Trigonal InAl3P2Sb2 from first principles

The starting structure is that of AlP (F-43m), with 1/2 of the P replaced by Sb and 1/4 of the Al replaced by In in one ordered arrangement.

Method
Our DFT code relaxed the cell in r2SCAN, with our DFT code's soft PAW datasets, plane waves to 500 eV, Gaussian smearing of 0.1 eV. That geometry also served for the hybrid HSEsol (our DFT code). A copy was also relaxed with PBE (our DFT code).

Computing times, on virtual CPUs of a shared Intel Xeon (Granite Rapids) server
Method | k-points | One run
r2SCAN (our DFT code) | 10×10×10 | 5.3 min on 2 CPUs
r2SCAN (VASP) | 10×10×10 | not given
PBE (our DFT code) | 10×10×10 | 7.8 min on 1 CPU
LAK (VASP) | 10×10×10 | not given
HSEsol (our DFT code) | 6×6×6 | 7.8 min on 4 CPUs
One run is the wall time to compute the 8-atom cell from scratch, at fixed geometry with those k-points, plus any analysis of its bands, orbitals and charges, which differs between methods.

The formation energy's elemental references include orthorhombic P.

Properties
Method | Band gap (eV) | Formation energy (eV/atom) | Volume per atom (Å³) | Harmonic-mean electron mass (m_e)
r2SCAN | 0.90 | −0.381 | 26.11 | 0.141
HSEsol | 1.10 | n/a | n/a | n/a
PBE | 0.37 | −0.274 | 26.69 | 0.093

In r2SCAN the gap is direct; the valence edge is mainly Sb p; the conduction edge is mainly P s, Al s and In s.

Stability
At 0 K, the machine-learned potential SevenNet-0 finds no imaginary vibration in a supercell of 32 atoms.

Structure
The crystal is trigonal (R3m). Its primitive cell in JSON:
{"lattice_angstrom": [[-4.1961, 0.0, 0.0], [2.098, -3.6339, 0.0], [2.098, 1.2113, 13.6966]], "species": ["Al", "Al", "Al", "P", "P", "In", "Sb", "Sb"], "fractional": [[0.4964, 0.2482, 0.7446], [0.015, 0.5075, 0.5225], [0.5041, 0.752, 0.2561], [0.6112, 0.3056, 0.9168], [0.1306, 0.5653, 0.6959], [0.9861, 0.993, 0.9791], [0.6334, 0.8167, 0.4501], [0.1233, 0.0617, 0.185]]}